Trigonal Ga2Bi2Se5 from first principles

This crystal was modelled from In2Bi2Se5 (P-3m1) by replacing In by Ga.

The geometry is from r2SCAN+rVV10 (VASP, 450 eV cutoff) under symmetry constraints.

Computing times, on virtual CPUs of a shared Intel Xeon server
Method | k-points | One run
r2SCAN+rVV10 (VASP) | 9×9×2 | 2.7 min on 6 CPUs
r2SCAN (VASP) | 9×9×2 | 7.9 min on 1 CPU
TASK (VASP) | 9×9×2 | 4.2 min on 1 CPU
HSE06 (VASP) | 8×8×2 | 10 min on 16 CPUs
One run is the wall time to compute the 9-atom cell from scratch, at fixed geometry with those k-points, plus any analysis of its bands, orbitals and charges, which differs between methods. HSE06 (VASP) takes its exact exchange from every second k-point along each axis.

The density of states is a broadened average over interpolated bands, and can be 20% or more from the value at the Fermi level itself.

The crystal is trigonal (P-3m1). Its primitive cell in extended XYZ format, in Å:
9
Lattice="4.0477 0 0 -2.0239 3.5054 0 0 0 15.954" pbc="T T T"
Se 0 0 0
Se 0 2.337 6.566
Se 2.024 1.168 9.388
Se 0 2.337 13.009
Se 2.024 1.168 2.945
Ga 0 2.337 1.462
Ga 2.024 1.168 14.492
Bi 0 0 4.968
Bi 0 0 10.986

Property | r2SCAN+rVV10
Formation energy (eV/atom) | −0.393
Volume per atom (Å³) | 25.15
Density of states at E_F (states/eV per atom) | 0.18

It has no band gap in r2SCAN+rVV10, and the states at the Fermi level are mainly Se p and Ga s.